Relaxed structures: MnRhPtAl

In MnRhPtAl, every Al atom was replaced by Zn, Ga, In or Sn. Each began in the structure of MnRhPtAl, and the atoms and the lattice relaxed within its symmetry.

MnRhPtAl (F-43m), spin-polarized, relaxed in r2SCAN-L (VASP):
{"group": "F-43m", "cell": {"a": 6.107}, "sites": [["Al", "4b", 0, 0, 0.5], ["Mn", "4a", 0, 0, 0], ["Pt", "4d", 0.25, 0.25, 0.75], ["Rh", "4c", 0.25, 0.25, 0.25]]}

MnRhPtZn (F-43m), spin-polarized, relaxed in PBEsol (our DFT code):
{"group": "F-43m", "cell": {"a": 6.012}, "sites": [["Mn", "4a", 0, 0, 0], ["Pt", "4d", 0.25, 0.25, 0.75], ["Rh", "4c", 0.25, 0.25, 0.25], ["Zn", "4b", 0, 0, 0.5]]}

MnRhPtZn (F-43m), spin-polarized, relaxed in r2SCAN-L (VASP):
{"group": "F-43m", "cell": {"a": 6.105}, "sites": [["Mn", "4a", 0, 0, 0], ["Pt", "4d", 0.25, 0.25, 0.75], ["Rh", "4c", 0.25, 0.25, 0.25], ["Zn", "4b", 0, 0, 0.5]]}

MnRhPtZn (F-43m), spin-polarized, relaxed in HSE06 (our DFT code):
{"group": "F-43m", "cell": {"a": 6.114}, "sites": [["Mn", "4a", 0, 0, 0], ["Pt", "4d", 0.25, 0.25, 0.75], ["Rh", "4c", 0.25, 0.25, 0.25], ["Zn", "4b", 0, 0, 0.5]]}

MnRhPtGa (F-43m), spin-polarized, unstable to distortion according to a learned potential, relaxed in PBEsol (our DFT code):
{"group": "F-43m", "cell": {"a": 6.054}, "sites": [["Ga", "4b", 0, 0, 0.5], ["Mn", "4a", 0, 0, 0], ["Pt", "4d", 0.25, 0.25, 0.75], ["Rh", "4c", 0.25, 0.25, 0.25]]}

MnRhPtGa (F-43m), spin-polarized, unstable to distortion according to a learned potential, relaxed in r2SCAN-L (VASP):
{"group": "F-43m", "cell": {"a": 6.13}, "sites": [["Ga", "4b", 0, 0, 0.5], ["Mn", "4a", 0, 0, 0], ["Pt", "4d", 0.25, 0.25, 0.75], ["Rh", "4c", 0.25, 0.25, 0.25]]}

MnRhPtGa (F-43m), spin-polarized, unstable to distortion according to a learned potential, relaxed in HSE06 (our DFT code):
{"group": "F-43m", "cell": {"a": 6.123}, "sites": [["Ga", "4b", 0, 0, 0.5], ["Mn", "4a", 0, 0, 0], ["Pt", "4d", 0.25, 0.25, 0.75], ["Rh", "4c", 0.25, 0.25, 0.25]]}

MnRhPtIn (F-43m), spin-polarized, unstable to distortion according to a learned potential, relaxed in PBEsol (our DFT code):
{"group": "F-43m", "cell": {"a": 6.264}, "sites": [["In", "4b", 0, 0, 0.5], ["Mn", "4a", 0, 0, 0], ["Pt", "4d", 0.25, 0.25, 0.75], ["Rh", "4c", 0.25, 0.25, 0.25]]}

MnRhPtIn (F-43m), spin-polarized, unstable to distortion according to a learned potential, relaxed in r2SCAN-L (VASP):
{"group": "F-43m", "cell": {"a": 6.353}, "sites": [["In", "4b", 0, 0, 0.5], ["Mn", "4a", 0, 0, 0], ["Pt", "4d", 0.25, 0.25, 0.75], ["Rh", "4c", 0.25, 0.25, 0.25]]}

MnRhPtIn (F-43m), spin-polarized, unstable to distortion according to a learned potential, relaxed in HSE06 (our DFT code):
{"group": "F-43m", "cell": {"a": 6.339}, "sites": [["In", "4b", 0, 0, 0.5], ["Mn", "4a", 0, 0, 0], ["Pt", "4d", 0.25, 0.25, 0.75], ["Rh", "4c", 0.25, 0.25, 0.25]]}

MnRhPtSn (F-43m), spin-polarized, unstable to distortion according to a learned potential, relaxed in PBEsol (our DFT code):
{"group": "F-43m", "cell": {"a": 6.283}, "sites": [["Mn", "4a", 0, 0, 0], ["Pt", "4d", 0.25, 0.25, 0.75], ["Rh", "4c", 0.25, 0.25, 0.25], ["Sn", "4b", 0, 0, 0.5]]}

MnRhPtSn (F-43m), spin-polarized, unstable to distortion according to a learned potential, relaxed in r2SCAN-L (VASP):
{"group": "F-43m", "cell": {"a": 6.366}, "sites": [["Mn", "4a", 0, 0, 0], ["Pt", "4d", 0.25, 0.25, 0.75], ["Rh", "4c", 0.25, 0.25, 0.25], ["Sn", "4b", 0, 0, 0.5]]}

MnRhPtSn (F-43m), spin-polarized, unstable to distortion according to a learned potential, relaxed in HSE06 (our DFT code):
{"group": "F-43m", "cell": {"a": 6.349}, "sites": [["Mn", "4a", 0, 0, 0], ["Pt", "4d", 0.25, 0.25, 0.75], ["Rh", "4c", 0.25, 0.25, 0.25], ["Sn", "4b", 0, 0, 0.5]]}

MnRhPtGa (F-43m), held on the lattice of MnRhPtAl, spin-polarized, relaxed in r2SCAN (our DFT code):
{"group": "F-43m", "cell": {"a": 6.084}, "sites": [["Ga", "4b", 0, 0, 0.5], ["Mn", "4a", 0, 0, 0], ["Pt", "4d", 0.25, 0.25, 0.75], ["Rh", "4c", 0.25, 0.25, 0.25]]}

MnRhPtGa (F-43m), held on the lattice of MnRhPtAl, spin-polarized, relaxed in PBEsol (our DFT code):
{"group": "F-43m", "cell": {"a": 6.041}, "sites": [["Ga", "4b", 0, 0, 0.5], ["Mn", "4a", 0, 0, 0], ["Pt", "4d", 0.25, 0.25, 0.75], ["Rh", "4c", 0.25, 0.25, 0.25]]}

MnRhPtGa (F-43m), held on the lattice of MnRhPtAl, spin-polarized, relaxed in r2SCAN-L (VASP):
{"group": "F-43m", "cell": {"a": 6.107}, "sites": [["Ga", "4b", 0, 0, 0.5], ["Mn", "4a", 0, 0, 0], ["Pt", "4d", 0.25, 0.25, 0.75], ["Rh", "4c", 0.25, 0.25, 0.25]]}

MnRhPtGa (F-43m), held on the lattice of MnRhPtAl, spin-polarized, relaxed in HSE06 (our DFT code):
{"group": "F-43m", "cell": {"a": 6.098}, "sites": [["Ga", "4b", 0, 0, 0.5], ["Mn", "4a", 0, 0, 0], ["Pt", "4d", 0.25, 0.25, 0.75], ["Rh", "4c", 0.25, 0.25, 0.25]]}
